Relaxed structures: Ge2Si3C3Sn2

In Ge2Si3C3Sn2, every Ge atom was replaced by Ti or Pb. Each began in the structure of Ge2Si3C3Sn2, and the atoms and the lattice relaxed within its symmetry.

Ge2Si3C3Sn2 (R3m), unstable to distortion according to a learned potential, relaxed in PBEsol (VASP):
{"group": "R3m", "cell": {"a": 3.251, "c": 52.671}, "sites": [["C", "3a", 0, 0, 0.5928], ["C", "3a", 0, 0, 0.8796], ["C", "3a", 0, 0, 0.9848], ["Ge", "3a", 0, 0, 0.1491], ["Ge", "3a", 0, 0, 0.3761], ["Si", "3a", 0, 0, 0.3292], ["Si", "3a", 0, 0, 0.5578], ["Si", "3a", 0, 0, 0.8439], ["Sn", "3a", 0, 0, 0.0936], ["Sn", "3a", 0, 0, 0.9432]]}

Ti2Si3C3Sn2 (R3m), unstable to distortion according to a learned potential, relaxed in PBEsol (VASP):
{"group": "R3m", "cell": {"a": 3.152, "c": 53.314}, "sites": [["C", "3a", 0, 0, 0.5927], ["C", "3a", 0, 0, 0.8798], ["C", "3a", 0, 0, 0.9853], ["Si", "3a", 0, 0, 0.3306], ["Si", "3a", 0, 0, 0.5582], ["Si", "3a", 0, 0, 0.8447], ["Sn", "3a", 0, 0, 0.091], ["Sn", "3a", 0, 0, 0.9444], ["Ti", "3a", 0, 0, 0.1429], ["Ti", "3a", 0, 0, 0.3806]]}

Pb2Si3C3Sn2 (R3m), unstable to distortion according to a learned potential, relaxed in PBEsol (VASP):
{"group": "R3m", "cell": {"a": 3.232, "c": 60.159}, "sites": [["C", "3a", 0, 0, 0.5943], ["C", "3a", 0, 0, 0.8869], ["C", "3a", 0, 0, 0.9793], ["Pb", "3a", 0, 0, 0.1451], ["Pb", "3a", 0, 0, 0.3688], ["Si", "3a", 0, 0, 0.3224], ["Si", "3a", 0, 0, 0.5636], ["Si", "3a", 0, 0, 0.8555], ["Sn", "3a", 0, 0, 0.0913], ["Sn", "3a", 0, 0, 0.9428]]}

Pb2Si3C3Sn2 (R3m), held on the lattice of Ge2Si3C3Sn2, relaxed in PBEsol (VASP):
{"group": "R3m", "cell": {"a": 3.251, "c": 52.673}, "sites": [["C", "3a", 0, 0, 0.595], ["C", "3a", 0, 0, 0.8843], ["C", "3a", 0, 0, 0.9843], ["Pb", "3a", 0, 0, 0.1425], ["Pb", "3a", 0, 0, 0.3754], ["Si", "3a", 0, 0, 0.3266], ["Si", "3a", 0, 0, 0.5606], ["Si", "3a", 0, 0, 0.8493], ["Sn", "3a", 0, 0, 0.0883], ["Sn", "3a", 0, 0, 0.9437]]}
